AlB5N3P3 (C2)

The starting structure is that of BN (P6_3/mmc), with 1/2 of the N replaced by P and 1/6 of the B replaced by Al in one ordered arrangement.

How was it computed?
We optimised the atoms and lattice with plane-wave PBE+D3(BJ) in VASP, keeping the symmetry. We then ran the hybrid HSE06@PBE (GPAW) on the result.

Computing times, on virtual CPUs of a shared server
Method | k-points | One run
PBE+D3(BJ) (VASP) | 6×6×3 | not given
r2SCAN+rVV10 (VASP) | 6×6×3 | not given
HSE06@PBE (GPAW) | 4×4×2 | 2.5 min on 4 CPUs
One run is the wall time to compute the 12-atom cell from scratch, at fixed geometry with those k-points, plus any analysis of its bands, orbitals and charges, which differs between methods.

A machine-learned potential finds that this structure, once disturbed, distorts and gains at least 69 meV per atom. The formation energy's elemental references include orthorhombic P.

Where are the atoms?
The crystal is monoclinic (C2). Its primitive cell in POSCAR format:
AlB5N3P3
1.0
4.1722 -2.41 0.3628
4.1722 2.41 0.3628
-2.1469 0 8.4576
B N Al P
5 3 1 3
Direct
0.2934 0.0159 0.9924
0.0775 0.9225 0.5
0.9841 0.7066 0.0076
0.6945 0.688 0.4984
0.312 0.3055 0.5016
0.3609 0.9719 0.4997
0.0281 0.6391 0.5003
0.0285 0.9715 0
0.6487 0.3513 0
0.2203 0.3426 0.8644
0.6946 0.3054 0.5
0.6574 0.7797 0.1356

What does the calculation predict?
Property | PBE+D3(BJ) | HSE06@PBE
Band gap (eV) | 1.17 | 1.88
Formation energy (eV/atom) | −0.335 | n/a
Volume per atom (Å³) | 14.49 | n/a
Harmonic-mean electron mass (m_e) | 0.526 | n/a

In PBE+D3(BJ) the gap is indirect; the valence edge is mainly P p and N p; the conduction edge is mainly B p. The tight-binding model GFN1-xTB disagrees on the harmonic-mean electron mass, giving 0.734 m_e.

What is known of its stability?
At 0 K, the machine-learned potential PET-OMat-S+D3(BJ) finds it unstable, with imaginary vibration at the zone centre (down to 53i cm⁻¹).